Relaxed structures: CoPd2Zn

In CoPd2Zn, every Pd atom was replaced by Ir or Pt. Each began in the structure of CoPd2Zn, and the atoms and the lattice relaxed within its symmetry.

CoPd2Zn (P4mm), spin-polarized, relaxed in mBEEF (VASP):
{"group": "P4mm", "cell": {"a": 2.725, "c": 7.288}, "sites": [["Co", "1a", 0, 0, 0.9836], ["Pd", "1a", 0, 0, 0.5001], ["Pd", "1b", 0.5, 0.5, 0.2176], ["Zn", "1b", 0.5, 0.5, 0.7444]]}

CoPt2Zn (P4mm), spin-polarized, relaxed in PBEsol (VASP):
{"group": "P4mm", "cell": {"a": 2.735, "c": 7.179}, "sites": [["Co", "1a", 0, 0, 0.9814], ["Pt", "1a", 0, 0, 0.5007], ["Pt", "1b", 0.5, 0.5, 0.2133], ["Zn", "1b", 0.5, 0.5, 0.7502]]}

CoPt2Zn (P4mm), spin-polarized, relaxed in LDA (our DFT code):
{"group": "P4mm", "cell": {"a": 2.718, "c": 7.07}, "sites": [["Co", "1a", 0, 0, 0.9789], ["Pt", "1a", 0, 0, 0.5026], ["Pt", "1b", 0.5, 0.5, 0.2123], ["Zn", "1b", 0.5, 0.5, 0.7519]]}

CoPt2Zn (P4mm), spin-polarized, relaxed in r2SCAN (our DFT code):
{"group": "P4mm", "cell": {"a": 2.735, "c": 7.377}, "sites": [["Co", "1a", 0, 0, 0.9833], ["Pt", "1a", 0, 0, 0.5015], ["Pt", "1b", 0.5, 0.5, 0.2157], ["Zn", "1b", 0.5, 0.5, 0.7451]]}

CoPt2Zn (P4mm), spin-polarized, relaxed in mBEEF (VASP):
{"group": "P4mm", "cell": {"a": 2.702, "c": 7.449}, "sites": [["Co", "1a", 0, 0, 0.9882], ["Pt", "1a", 0, 0, 0.4968], ["Pt", "1b", 0.5, 0.5, 0.2203], ["Zn", "1b", 0.5, 0.5, 0.7405]]}
